Relaxed structures: Ta2NbCN2

In Ta2NbCN2, every Nb atom was replaced by V or W. Each began in the structure of Ta2NbCN2, and the atoms and the lattice relaxed within its symmetry.

Ta2VCN2 (P3m1), held on the lattice of Ta2NbCN2, relaxed in PBEsol (VASP):
{"group": "P3m1", "cell": {"a": 2.961, "c": 8.572}, "sites": [["C", "1a", 0, 0, 0.3455], ["N", "1a", 0, 0, 0.6615], ["N", "1a", 0, 0, 0.9963], ["Ta", "1b", "1/3", "2/3", 0.1734], ["Ta", "1b", "1/3", "2/3", 0.8262], ["V", "1b", "1/3", "2/3", 0.4971]]}
